Cubic CuAu3Sn4Sb4 from first principles

CuAu3Sn4Sb4 was modelled from AgSnSb (F-43m) by replacing Ag by Au, then replacing 25% of the Au by Cu in an ordered pattern.

Method
The geometry is from r2SCAN (our DFT code, 500 eV cutoff) under symmetry constraints. Values from the hybrid HSE06 (our DFT code), PBEsol (our DFT code) and the machine-learned potential SevenNet-0 follow a separate relaxation.

Computing times, on virtual CPUs of a shared AMD EPYC server
Method | k-points | One run
r2SCAN (our DFT code) | 5×5×5 | 96 s on 1 CPU
r2SCAN (VASP) | 5×5×5 | not given
PBEsol (our DFT code) | 5×5×5 | 49 s on 1 CPU
r2SCAN+rVV10 (VASP) | 5×5×5 | not given
HSE06 (our DFT code) | 5×5×5 | 66 s on 8 CPUs
SevenNet-0 | n/a | under 1 s on 1 CPU
One run is the wall time to compute the 12-atom cell from scratch, at fixed geometry with those k-points, plus any analysis of its bands, orbitals and charges, which differs between methods.

Structure
The crystal is cubic (P-43m). Its primitive cell in extended XYZ format, in Å:
12
Lattice="0 -6.7279 0 -6.7279 0 0 0 0 -6.7279" pbc="T T T"
Cu 0 0 0
Au -3.364 0 -3.364
Au 0 -3.364 -3.364
Au -3.364 -3.364 0
Sn -1.655 -1.655 -1.655
Sn -5.073 -1.655 -5.073
Sn -1.655 -5.073 -5.073
Sn -5.073 -5.073 -1.655
Sb -5.089 -5.089 -5.089
Sb -1.639 -5.089 -1.639
Sb -5.089 -1.639 -1.639
Sb -1.639 -1.639 -5.089

Stability
At 0 K, r2SCAN finds no imaginary vibration at the zone centre, though SevenNet-0 finds almost no stiffness against one strain. In r2SCAN it is unstable against its elements.

Properties
Formation energy (eV/atom): r2SCAN gives 0.060, HSE06 gives 0.023, PBEsol gives −0.037, SevenNet-0 gives −0.047
Volume per atom (Å³): r2SCAN gives 25.38, HSE06 gives 25.39, PBEsol gives 24.72, SevenNet-0 gives 26.01
Bulk modulus (GPa): HSE06 gives 72, PBEsol gives 78
Shear modulus (GPa): HSE06 gives 11, PBEsol gives 11

It has no band gap in r2SCAN. It has none in HSE06 either.